Relaxed structures: Ti3VSi4

In Ti3VSi4, every V atom was replaced by Zr, Nb, Hf or W. Each began in the structure of Ti3VSi4, and the atoms and the lattice relaxed within its symmetry.

Ti3HfSi4 (Pmmm), held on the lattice of Ti3VSi4, relaxed in PBEsol (VASP):
{"group": "Pmmm", "cell": {"a": 3.504, "b": 4.176, "c": 7.521}, "sites": [["Hf", "1g", 0, 0.5, 0.5], ["Si", "2q", 0, 0, 0.2448], ["Si", "2t", 0.5, 0.5, 0.2405], ["Ti", "1b", 0.5, 0, 0], ["Ti", "1d", 0.5, 0, 0.5], ["Ti", "1e", 0, 0.5, 0]]}
